Tetragonal Mg2CuZnO4 from first principles

This crystal was built from Mg2CdZnO4 (P4/mmm; itself made from Mg3ZnO4 by substitution) by replacing Cd by Cu.

How was it computed?
The geometry is from r2SCAN (VASP, 520 eV cutoff) under symmetry constraints. Values from PBEsol (VASP) and the machine-learned potential MACE-MPA-0 follow a separate relaxation.

Computing times, on virtual CPUs of a shared Intel Xeon server
Method | k-points | One run
r2SCAN (VASP) | 9×9×9 | not given
r2SCAN (GPAW) | 9×9×9 | 3.4 min on 8 CPUs
PBEsol (VASP) | 9×9×9 | not given
r2SCAN+rVV10 (VASP) | 9×9×9 | not given
MACE-MPA-0 | n/a | under 1 s on 1 CPU
One run is the wall time to compute the 8-atom cell from scratch, at fixed geometry with those k-points, plus any analysis of its bands, orbitals and charges, which differs between methods.

A machine-learned potential finds that this structure, once disturbed, distorts and gains at least 6 meV per atom. The density of states is a broadened average over interpolated bands, and can be 20% or more from the value at the Fermi level itself.

Where are the atoms?
The crystal is tetragonal, P4/mmm (No. 123), with a = 4.221 Å, c = 4.205 Å. Its sites are O 1b (0, 0, 1/2), 1d (1/2, 1/2, 1/2), 2f (0, 1/2, 0); Mg 2e (0, 1/2, 1/2); Zn 1a (0, 0, 0); Cu 1c (1/2, 1/2, 0).

What does the calculation predict?
Method | Formation energy (eV/atom) | Volume per atom (Å³) | Bulk modulus (GPa) | Density of states at E_F (states/eV per atom)
r2SCAN | −2.077 | 9.37 | n/a | 0.17
PBEsol | −1.904 | 9.38 | n/a | 0.17
MACE-MPA-0 | −1.931 | 9.78 | 166 | n/a

It has no band gap in r2SCAN, and the states at the Fermi level are mainly Cu d and O p.

What has been measured?
A sample of this composition has been made, with a cell that fits Fm-3m (Sun et al., 2024).

What is known of its stability?
At 0 K, MACE-MPA-0 finds it unstable, with imaginary vibration in a supercell of 64 atoms (down to 223i cm⁻¹).